InMn2AlSn2 (P4mm)

The starting structure is that of MnAlGe (P4/nmm), with Ge replaced by Sn and half of the Al replaced by In in one ordered arrangement.

Method
The geometry is from PBE (VASP, 500 eV cutoff) under symmetry constraints. Single-point runs followed with r2SCAN (GPAW).

Computing times, on virtual CPUs of a shared server
Method | k-points | One run
PBE (VASP) | 9×9×6 | not given
r2SCAN (GPAW) | 9×9×6 | 4.7 min on 8 CPUs
One run is the wall time to compute the 6-atom cell from scratch, at fixed geometry with those k-points, plus any analysis of its bands, orbitals and charges, which differs between methods.

The density of states is a broadened average over interpolated bands, and can be 20% or more from the value at the Fermi level itself. The formation energy's elemental references include antiferromagnetic fcc Mn. The spins were started parallel.

Structure
The crystal is tetragonal (P4mm). Its primitive cell in extended XYZ format, in Å:
6
Lattice="4.3036 0 0 0 4.3036 0 0 0 6.3625" pbc="T T T"
Al 0 0 4.7
Mn 2.152 0 6.299
Mn 0 2.152 6.299
In 2.152 2.152 1.744
Sn 2.152 2.152 4.568
Sn 0 0 1.84

Stability
In PBE an antiparallel order lies 10 meV per Mn atom lower.

Properties
Method | Formation energy (eV/atom) | Spin moment per atom (μB) | Volume per atom (Å³) | Density of states within 0.4 eV of E_F (states/eV per atom)
PBE | 0.038 | 0.91 | 19.64 | 0.61
r2SCAN | n/a | 1.07 | n/a | 0.46

It has no band gap in PBE, and the states at the Fermi level are mainly Mn d. Local-orbital LDA in the program CP2K disagrees on the volume per atom, giving 18.06 Å³.